Relaxed structures: Mg3Tb

Films of Mg3Tb with (110) faces were cut to different thicknesses. Each has the bulk's composition, and bare surfaces. The in-plane lattice was held at the bulk's, and all atoms relaxed.

Mg3Tb (Fm-3m), spin-polarized, relaxed in PBEsol (VASP):
{"group": "Fm-3m", "cell": {"a": 7.269}, "sites": [["Mg", "4b", 0, 0, 0.5], ["Mg", "8c", 0.25, 0.25, 0.25], ["Tb", "4a", 0, 0, 0]]}

Mg3Tb (Fm-3m), spin-polarized, relaxed in r2SCAN (VASP):
{"group": "Fm-3m", "cell": {"a": 7.297}, "sites": [["Mg", "4b", 0, 0, 0.5], ["Mg", "8c", 0.25, 0.25, 0.25], ["Tb", "4a", 0, 0, 0]]}

The (110) surface of Mg3Tb (Fm-3m), 5.1 Å film, spin-polarized, relaxed in PBEsol (VASP):
8
Lattice="5.1398 0 0 0 7.2688 0 0 0 15.57" pbc="T T F"
Mg 0 1.87 6.083
Mg 0 5.399 6.083
Mg 2.57 0 6.643
Tb 2.57 3.634 7.002
Tb 0 0 8.568
Mg 0 3.634 8.927
Mg 2.57 1.764 9.487
Mg 2.57 5.504 9.487
